Relaxed structures: Sc3AsS2

Superlattices of Sc3AsS2 and Sc3PS2 were built with (001) interfaces. Each has n planes of As and then n of P, and n was varied. Indices refer to the conventional cell of the ordered crystal (Immm). On the cubic axes of the simpler crystal in which S and As aren't told apart, (001) is of the type {110}. Each stands free: its atoms and lattice relaxed, so the two kinds of layer share one in-plane lattice. The two pure crystals are given unstrained, in the same structure.

Sc3AsS2 (Immm), relaxed in PBEsol (VASP):
{"group": "Immm", "cell": {"a": 3.71, "b": 5.253, "c": 11.108}, "sites": [["As", "2d", 0, 0.5, 0], ["S", "4j", 0, 0.5, 0.3342], ["Sc", "2a", 0, 0, 0], ["Sc", "4i", 0, 0, 0.3296]]}

Sc6AsPS4 (Pmmm), 1 + 1 superlattice, relaxed in PBEsol (VASP):
{"group": "Pmmm", "cell": {"a": 3.692, "b": 5.213, "c": 11.076}, "sites": [["As", "1d", 0.5, 0, 0.5], ["P", "1e", 0, 0.5, 0], ["S", "2r", 0, 0.5, 0.3318], ["S", "2s", 0.5, 0, 0.165], ["Sc", "1a", 0, 0, 0], ["Sc", "1h", 0.5, 0.5, 0.5], ["Sc", "2q", 0, 0, 0.3293], ["Sc", "2t", 0.5, 0.5, 0.162]]}

Sc6AsPS4 (Pmmn), 2 + 2 superlattice, relaxed in PBEsol (VASP):
{"group": "Pmmn", "origin": 2, "cell": {"a": 3.697, "b": 5.208, "c": 22.143}, "sites": [["As", "2b", 0.25, 0.75, 0.8742], ["P", "2b", 0.25, 0.75, 0.3758], ["S", "2b", 0.25, 0.75, 0.0426], ["S", "2b", 0.25, 0.75, 0.2101], ["S", "2b", 0.25, 0.75, 0.5407], ["S", "2b", 0.25, 0.75, 0.7065], ["Sc", "2a", 0.25, 0.25, 0.0401], ["Sc", "2a", 0.25, 0.25, 0.2113], ["Sc", "2a", 0.25, 0.25, 0.3761], ["Sc", "2a", 0.25, 0.25, 0.5437], ["Sc", "2a", 0.25, 0.25, 0.7049], ["Sc", "2a", 0.25, 0.25, 0.874]]}
